Relaxed structures: Ta2NbWCo12

Biaxial strain was applied to Ta2NbWCo12 in the (001) plane. Positive strain is tensile. The atoms and the rest of the lattice relaxed, so that the only stress is the imposed one.

Ta2NbWCo12 (I4/mmm), -0.8% biaxial strain in the (001) plane, relaxed in PBEsol (GPAW):
{"group": "I4/mmm", "cell": {"a": 7.113, "c": 7.22}, "sites": [["Co", "8h", 0.2483, 0.2483, 0], ["Co", "16n", 0, 0.2478, 0.2482], ["Nb", "2b", 0, 0, 0.5], ["Ta", "4c", 0, 0.5, 0], ["W", "2a", 0, 0, 0]]}

Ta2NbWCo12 (I4/mmm), +0.8% biaxial strain in the (001) plane, relaxed in PBEsol (GPAW):
{"group": "I4/mmm", "cell": {"a": 7.228, "c": 7.113}, "sites": [["Co", "8h", 0.2481, 0.2481, 0], ["Co", "16n", 0, 0.2475, 0.2483], ["Nb", "2b", 0, 0, 0.5], ["Ta", "4c", 0, 0.5, 0], ["W", "2a", 0, 0, 0]]}

Ta2NbWCo12 (I4/mmm), +1.6% biaxial strain in the (001) plane, relaxed in PBEsol (GPAW):
{"group": "I4/mmm", "cell": {"a": 7.285, "c": 7.06}, "sites": [["Co", "8h", 0.248, 0.248, 0], ["Co", "16n", 0, 0.2473, 0.2483], ["Nb", "2b", 0, 0, 0.5], ["Ta", "4c", 0, 0.5, 0], ["W", "2a", 0, 0, 0]]}

Ta2NbWCo12 (I4/mmm), +1.6% biaxial strain in the (001) plane, other dimensions held, relaxed in PBEsol (GPAW):
{"group": "I4/mmm", "cell": {"a": 7.285, "c": 7.166}, "sites": [["Co", "8h", 0.2479, 0.2479, 0], ["Co", "16n", 0, 0.2473, 0.2481], ["Nb", "2b", 0, 0, 0.5], ["Ta", "4c", 0, 0.5, 0], ["W", "2a", 0, 0, 0]]}
